Relaxed structures: KCaCO3F

One point defect at a time was put into KCaCO3F: O vacancy; K vacancy; Ca interstitial. The perfect cell has 28 atoms. Its lattice was held, and the atoms relaxed.

KCaCO3F (P-6m2), relaxed in vdW-DF-cx (SIESTA):
{"group": "P-6m2", "cell": {"a": 5.075, "c": 4.476}, "sites": [["C", "1f", "2/3", "1/3", 0.5], ["Ca", "1d", "1/3", "2/3", 0.5], ["F", "1c", "1/3", "2/3", 0], ["K", "1a", 0, 0, 0], ["O", "3k", 0.369, 0.1845, 0.5]]}

A neutral O vacancy in KCaCO3F (P-6m2), 28-atom cell, relaxed in PBE (GPAW):
27
Lattice="-5.151 0 -4.4968 5.151 0 -4.4968 0 -8.9218 4.4968" pbc="T T T"
C 0 -3.008 -6.745
O -0.02 -1.71 -6.745
K 0 -8.909 -4.497
F 0 -5.922 -4.497
F -2.575 -1.502 -4.491
F 2.575 -1.502 -4.503
O -1.454 -8.119 -2.248
O 1.476 -7.901 -2.248
C -2.575 -7.472 -2.248
C 2.575 -7.193 -2.248
O -2.575 -6.176 -2.248
Ca -0.014 -5.994 -2.248
O 1.118 -3.672 -2.248
O 4.033 -3.672 -2.248
O -4.022 -3.636 -2.248
O -1.129 -3.636 -2.248
C 0 -3.008 -2.248
O 0.02 -1.71 -2.248
Ca -2.575 -1.48 -2.248
Ca 2.575 -1.52 -2.248
K 0 -8.909 0
F 0 -5.922 0
K -2.575 -4.522 0.004
K 2.575 -4.522 -0.004
O 1.454 -8.119 2.248
O -1.476 -7.901 2.248
Ca 0.014 -5.994 2.248

A neutral O vacancy in KCaCO3F (P-6m2), 28-atom cell, relaxed in vdW-DF-cx (SIESTA):
27
Lattice="-5.0749 0 -4.4762 5.0749 0 -4.4762 0 -8.7899 4.4762" pbc="T T T"
C 0 -2.965 -6.714
O -0.022 -1.654 -6.714
K 0 -8.78 -4.476
F 0 -5.832 -4.476
F -2.537 -1.479 -4.472
F 2.537 -1.479 -4.48
O -1.405 -8.013 -2.238
O 1.431 -7.817 -2.238
C -2.537 -7.361 -2.238
C 2.537 -7.083 -2.238
O -2.537 -6.052 -2.238
Ca -0.014 -5.903 -2.238
O -3.934 -3.597 -2.238
O -1.141 -3.597 -2.238
O 1.129 -3.637 -2.238
O 3.946 -3.637 -2.238
C 0 -2.965 -2.238
O 0.022 -1.654 -2.238
Ca 2.537 -1.499 -2.238
Ca -2.537 -1.422 -2.238
K 0 -8.78 0
F 0 -5.832 0
K -2.537 -4.442 -0.003
K 2.537 -4.442 0.003
O 1.405 -8.013 2.238
O -1.431 -7.817 2.238
Ca 0.014 -5.903 2.238

A neutral K vacancy in KCaCO3F (P-6m2), 28-atom cell, spin-polarized, relaxed in PBE (GPAW):
{"group": "Fmm2", "cell": {"a": 8.994, "b": 10.302, "c": 17.844}, "sites": [["C", "8b", 0.25, 0.25, 0.084], ["C", "8d", 0.2448, 0, 0.8329], ["Ca", "8b", 0.25, 0.25, 0.4223], ["Ca", "8d", 0.2489, 0, 0.1608], ["F", "4a", 0, 0, 0.1794], ["F", "4a", 0, 0, 0.6677], ["F", "8c", 0, 0.2289, 0.4095], ["K", "4a", 0, 0, 0.4958], ["K", "8c", 0, 0.2462, 0.2519], ["O", "8b", 0.25, 0.25, 0.1567], ["O", "8d", 0.2497, 0, 0.9048], ["O", "16e", 0.2359, 0.1422, 0.548], ["O", "16e", 0.2425, 0.1083, 0.7966]]}

A neutral K vacancy in KCaCO3F (P-6m2), 28-atom cell, spin-polarized, relaxed in vdW-DF-cx (SIESTA):
{"group": "Fmm2", "cell": {"a": 8.952, "b": 10.15, "c": 17.58}, "sites": [["C", "8b", 0.25, 0.25, 0.0838], ["C", "8d", 0.2425, 0, 0.8333], ["Ca", "8b", 0.25, 0.25, 0.4205], ["Ca", "8d", 0.2481, 0, 0.1624], ["F", "4a", 0, 0, 0.1825], ["F", "4a", 0, 0, 0.6673], ["F", "8c", 0, 0.2236, 0.408], ["K", "4a", 0, 0, 0.4955], ["K", "8c", 0, 0.2454, 0.2517], ["O", "8b", 0.25, 0.25, 0.1583], ["O", "8d", 0.244, 0, 0.9071], ["O", "16e", 0.239, 0.1392, 0.547], ["O", "16e", 0.2419, 0.1111, 0.7959]]}

A neutral Ca interstitial in KCaCO3F (P-6m2), 28-atom cell, relaxed in PBE (GPAW):
29
Lattice="-5.151 0 -4.4968 5.151 0 -4.4968 0 -8.9218 4.4968" pbc="T T T"
O -0.153 -1.647 -7.261
C 0.122 -2.854 -6.843
K -0.111 -0.117 -4.509
F -0.065 -6.383 -4.396
F -2.424 -1.526 -4.388
F 2.334 -1.342 -4.366
K -2.452 -4.269 -4.267
O 2.67 -6.225 -2.452
O 1.532 -8.25 -2.189
Ca 0.384 -6.042 -2.16
O -3.814 -3.23 -2.169
Ca 2.682 -1.597 -2.199
O -0.923 -3.651 -2.086
O 4.278 -3.66 -2.094
O 1.319 -3.63 -2.131
O -1.298 -7.851 -2.027
O -2.76 -6.139 -2.021
C 0.192 -3.011 -1.966
Ca -2.221 -1.389 -2.034
C -2.502 -7.395 -1.91
O 0.192 -1.736 -1.706
K 2.715 -7.513 -0.059
K -2.494 -4.501 0.025
F 0.446 -5.971 0.097
Ca -4.247 -8.818 0.256
C -2.482 -7.6 1.606
O -1.282 -8.194 2.152
Ca -0.138 -6.136 2.286
O 1.654 -8.254 2.603

A neutral Ca interstitial in KCaCO3F (P-6m2), 28-atom cell, relaxed in vdW-DF-cx (SIESTA):
29
Lattice="-5.0749 0 -4.4762 5.0749 0 -4.4762 0 -8.7899 4.4762" pbc="T T T"
O -0.03 -1.645 -7.246
C 0.13 -2.879 -6.823
F -0.058 -6.277 -4.37
F -2.401 -1.477 -4.376
F 2.27 -1.346 -4.351
K -0.106 -0.11 -4.423
K -2.405 -4.215 -4.304
O 2.623 -6.079 -2.386
O 1.464 -8.11 -2.191
O -3.762 -3.378 -2.154
Ca 2.691 -1.527 -2.193
O -1.288 -7.999 -2.09
Ca 0.294 -5.945 -2.136
O 1.303 -3.556 -2.105
O 4.129 -3.598 -2.093
O -0.958 -3.538 -2.083
O -2.418 -6.032 -2.026
Ca -2.264 -1.382 -2.048
C -2.403 -7.327 -1.922
C 0.178 -2.911 -1.936
O 0.192 -1.628 -1.653
K 2.648 -7.398 -0.068
F 0.432 -5.9 0.111
K -2.456 -4.422 0.064
Ca -4.231 -8.653 0.222
C -2.452 -7.453 1.604
O -1.26 -8.071 2.184
Ca -0.108 -6.018 2.293
O 1.532 -8.006 2.548
